Relaxed structures: Ba2Mg2SiGe

In Ba2Mg2SiGe, every Ba atom was replaced by Ca or Sr. Each began in the structure of Ba2Mg2SiGe, and the atoms and the lattice relaxed within its symmetry.

Ba2Mg2SiGe (Pmc21), relaxed in r2SCAN+D3(BJ) (GPAW):
{"group": "Pmc2_1", "cell": {"a": 4.788, "b": 8.451, "c": 8.216}, "sites": [["Ba", "2a", 0, 0.0697, 0.5124], ["Ba", "2b", 0.5, 0.4286, 0.4875], ["Ge", "2b", 0.5, 0.1422, 0.2017], ["Mg", "2a", 0, 0.3204, 0.1418], ["Mg", "2b", 0.5, 0.184, 0.8577], ["Si", "2a", 0, 0.3581, 0.799]]}

Ca2Mg2SiGe (Pmc21), relaxed in r2SCAN+D3(BJ) (GPAW):
{"group": "Pmc2_1", "cell": {"a": 4.419, "b": 8.236, "c": 7.441}, "sites": [["Ca", "2a", 0, 0.0685, 0.5189], ["Ca", "2b", 0.5, 0.4315, 0.4812], ["Ge", "2b", 0.5, 0.1362, 0.2302], ["Mg", "2a", 0, 0.3157, 0.1431], ["Mg", "2b", 0.5, 0.187, 0.8556], ["Si", "2a", 0, 0.364, 0.7711]]}

Sr2Mg2SiGe (Pmc21), relaxed in r2SCAN+D3(BJ) (GPAW):
{"group": "Pmc2_1", "cell": {"a": 4.595, "b": 8.421, "c": 7.79}, "sites": [["Ge", "2b", 0.5, 0.142, 0.2184], ["Mg", "2a", 0, 0.3172, 0.1431], ["Mg", "2b", 0.5, 0.1861, 0.856], ["Si", "2a", 0, 0.3582, 0.7827], ["Sr", "2a", 0, 0.0651, 0.514], ["Sr", "2b", 0.5, 0.4341, 0.4858]]}

Sr2Mg2SiGe (Pmc21), held on the lattice of Ba2Mg2SiGe, relaxed in r2SCAN (VASP):
{"group": "Pmc2_1", "cell": {"a": 4.788, "b": 8.555, "c": 8.223}, "sites": [["Ge", "2b", 0.5, 0.145, 0.2144], ["Mg", "2a", 0, 0.3195, 0.1451], ["Mg", "2b", 0.5, 0.1844, 0.8541], ["Si", "2a", 0, 0.3556, 0.7864], ["Sr", "2a", 0, 0.063, 0.5174], ["Sr", "2b", 0.5, 0.4357, 0.4826]]}

Sr2Mg2SiGe (Pmc21), held on the lattice of Ba2Mg2SiGe, relaxed in PBEsol (VASP):
{"group": "Pmc2_1", "cell": {"a": 4.776, "b": 8.312, "c": 8.148}, "sites": [["Ge", "2b", 0.5, 0.1453, 0.2132], ["Mg", "2a", 0, 0.324, 0.1504], ["Mg", "2b", 0.5, 0.1798, 0.8484], ["Si", "2a", 0, 0.3549, 0.7878], ["Sr", "2a", 0, 0.0618, 0.5166], ["Sr", "2b", 0.5, 0.4372, 0.4835]]}

Sr2Mg2SiGe (Pmc21), held on the lattice of Ba2Mg2SiGe, relaxed in r2SCAN+D3(BJ) (GPAW):
{"group": "Pmc2_1", "cell": {"a": 4.788, "b": 8.451, "c": 8.216}, "sites": [["Ge", "2b", 0.5, 0.145, 0.2141], ["Mg", "2a", 0, 0.3216, 0.147], ["Mg", "2b", 0.5, 0.1822, 0.8522], ["Si", "2a", 0, 0.3552, 0.7869], ["Sr", "2a", 0, 0.0626, 0.5168], ["Sr", "2b", 0.5, 0.436, 0.4831]]}
